Trigonal Sc3In2Ga3BAl3N12 from first principles

Sc3In2Ga3BAl3N12 was derived from ScGa2AlN4 (P3m1; itself made from AlN by substitution) by replacing 16.7% of the Ga by B in an ordered pattern, then replacing 40% of the Ga by In in an ordered pattern.

How was it computed?
Structure relaxed by r2SCAN in our DFT code. Also run on that structure: the hybrid HSE06 (VASP). Relaxed separately: PBEsol (our DFT code).

Computing times, on virtual CPUs of a shared Intel Xeon (Granite Rapids) server
Method | k-points | One run
r2SCAN (our DFT code) | 4×4×2 | 1.8 min on 1 CPU
r2SCAN (VASP) | 4×4×2 | not given
PBEsol (our DFT code) | 4×4×2 | 63 s on 1 CPU
r2SCAN+D3(BJ)-ATM (our DFT code) | 4×4×2 | 38 s on 1 CPU
HSE06 (VASP) | 3×3×1 | not given
One run is the wall time to compute the 24-atom cell from scratch, at fixed geometry with those k-points, plus any analysis of its bands, orbitals and charges, which differs between methods.

Where are the atoms?
The crystal is trigonal, P3 (No. 143), with a = 5.623 Å, c = 10.434 Å. Its sites are N 1c (2/3, 1/3, 0.4255), 1a (0, 0, 0.4513), 1b (1/3, 2/3, 0.4529), 3d (0.6326, 0.0437, 0.2098), 1c (2/3, 1/3, 0.9230), 1a (0, 0, 0.9324), 1b (1/3, 2/3, 0.9441), 3d (0.3351, 0.3078, 0.6746); Al 3d (0.3376, 0.3284, 0.4933); Sc 3d (0.3427, 0.3331, 0.0057); B 1c (2/3, 1/3, 0.2680); In 1a (0, 0, 0.2504), 1b (1/3, 2/3, 0.7378); Ga 1b (1/3, 2/3, 0.2651), 1c (2/3, 1/3, 0.7393), 1a (0, 0, 0.7399).

What does the calculation predict?
Band gap (eV): r2SCAN gives 2.10, HSE06 gives 2.85, PBEsol gives 1.72
Formation energy (eV/atom): r2SCAN gives −1.022, PBEsol gives −0.926
Volume per atom (Å³): r2SCAN gives 11.90, PBEsol gives 11.84
Bulk modulus (GPa): PBEsol gives 174

In r2SCAN the gap is nearly direct in this ordered cell; the valence edge is mainly N p.

What is known of its stability?
At 0 K, PBEsol finds no imaginary vibration at the zone centre. Its r2SCAN energy of mixing from Sc3Ga5BAl3N12 and Sc3In5BAl3N12 in the P31m structure is −15 meV/atom.